Computed properties of Tl3NbP2Cl2 (Fmm2)

The starting structure is that of Tl3NbSe4 (I-43m), with Se replaced by equal parts of P and Cl in one ordered arrangement.

We optimised the atoms and lattice with plane-wave r2SCAN+rVV10 in VASP, keeping the symmetry. We then ran the hybrid HSE06@PBE (GPAW) on the result. For comparison we relaxed it with rev-vdW-DF2 (Quantum ESPRESSO).

Computing times, on virtual CPUs of a shared Intel Xeon server
Method | k-points | One run
r2SCAN+rVV10 (VASP) | 7×7×7 | not given
rev-vdW-DF2 (Quantum ESPRESSO) | 7×7×7 | 6.3 min on 8 CPUs
MS2 (VASP) | 7×7×7 | not given
HSE06@PBE (GPAW) | 4×4×4 | not given
HSE06 (VASP) | 4×4×4 | not given
One run is the wall time to compute the 8-atom cell from scratch, at fixed geometry with those k-points, plus any analysis of its bands, orbitals and charges, which differs between methods.

A machine-learned potential finds that this structure, once disturbed, distorts and gains at least 10 meV per atom. Spin-orbit coupling is left out of the properties listed below, though the crystal holds Tl. The formation energy's elemental references include orthorhombic P.

The crystal is orthorhombic (Fmm2). Its primitive cell in POSCAR format:
Tl3NbP2Cl2
1.0
0 5.2611 3.8535
5.75 0 3.8535
5.75 5.2611 0
P Cl Nb Tl
2 2 1 3
Direct
0.9789 0.6578 0.0211
0.6578 0.9789 0.3422
0.3483 0.9672 0.0328
0.9672 0.3483 0.6517
0.9932 0.9932 0.0068
0.5453 0.5453 0.4547
0.0046 0.0046 0.4954
0.5046 0.5046 0.9954

Method | Band gap (eV) | Formation energy (eV/atom) | Volume per atom (Å³) | Harmonic-mean electron mass (m_e)
r2SCAN+rVV10 | 1.09 | −0.515 | 29.14 | 0.672
HSE06@PBE | 1.43 | n/a | n/a | n/a
rev-vdW-DF2 | n/a | −0.445 | 29.70 | n/a

In r2SCAN+rVV10 the gap is indirect; the valence edge is mainly P p and Nb d; the conduction edge is mainly Nb d and Tl p. Local-orbital LDA in the program SIESTA has no result, as it relaxes the crystal to another structure.